Computed properties of AuCu3 (P4/nmm)

AuCu3 was modelled from AgAl3 (Pmmn) by replacing Al by Cu, then replacing Ag by Au.

Method
VASP relaxed the cell in r2SCAN, with PBE PAW potentials (Cu, Au), a 500 eV cutoff, Gaussian smearing of 0.1 eV. That geometry also served for TM (VASP). A copy was also relaxed with PBEsol (VASP) and the machine-learned potential PET-MAD-S 1.6.

Computing times, on virtual CPUs of a shared Intel Xeon server
Method | k-points | One run
r2SCAN (VASP) | 14×14×3 | not given
PBEsol (VASP) | 14×14×3 | not given
rSCAN (GPAW) | 14×14×3 | 4.3 min on 8 CPUs
TM (VASP) | 14×14×3 | not given
PET-MAD-S 1.6 | n/a | under 1 s on 1 CPU
One run is the wall time to compute the 8-atom cell from scratch, at fixed geometry with those k-points, plus any analysis of its bands, orbitals and charges, which differs between methods.

Optical values are for the mean permittivity over polarisations, from direct transitions, broadened by 0.1 eV or more, and lack excitons, local fields and phonons. They have a k-mesh of their own (32×32×8), which can leave them a few per cent off. Free electrons have Gaussian fillings of 0.2 eV here, and an assumed damping of 0.1 eV. In tests on known metals, the reflectance of orange or red light was typically 5 points off, but up to 30 in coloured ones such as copper and gold. In tests on known crystals, the index and extinction at 193 nm were typically 0.1 off, and at times 0.6. TM is Tao and Mo's meta-GGA, which comes from an expansion of the density matrix. The density of states is a broadened average over interpolated bands, and can be 20% or more from the value at the Fermi level itself.

Structure
{"space_group": "P4/nmm (No. 129, origin choice 1)", "abc_angstrom": [2.911, 2.911, 12.317], "angles": [90, 90, 90], "sites": [["Cu", "2c", 0, 0.5, 0.3344], ["Cu", "2c", 0.5, 0, 0.4445], ["Cu", "2c", 0.5, 0, 0.2229], ["Au", "2c", 0, 0.5, 0.086]]}

Stability
At 0 K, PBEsol finds no imaginary vibration at the zone centre.

Properties
Property | r2SCAN | PBEsol | PET-MAD-S 1.6 | TM
Formation energy (eV/atom) | 0.007 | 0.008 | 0.016 | n/a
Volume per atom (Å³) | 13.05 | 12.81 | 13.05 | n/a
Reflectance at 589 nm (%) | 71.1 | 69.6 | n/a | 69.4
Refractive index at 589 nm | 1.19 | 1.30 | n/a | 1.29
Extinction coefficient at 193 nm | 1.53 | 1.52 | n/a | 1.50
Bulk modulus (GPa) | n/a | n/a | 133 | n/a
Density of states at E_F (states/eV per atom) | 0.30 | 0.31 | n/a | 0.31

It has no band gap in r2SCAN. In GPAW, PBEsol gives a refractive index at 589 nm of 1.18 (while in VASP it gives 1.30). The force field EAM has no result, as it relaxes the crystal to another structure.

Experiment
A sample of this composition has been made, with a cell that fits Fm-3m (Benisek et al., 2015).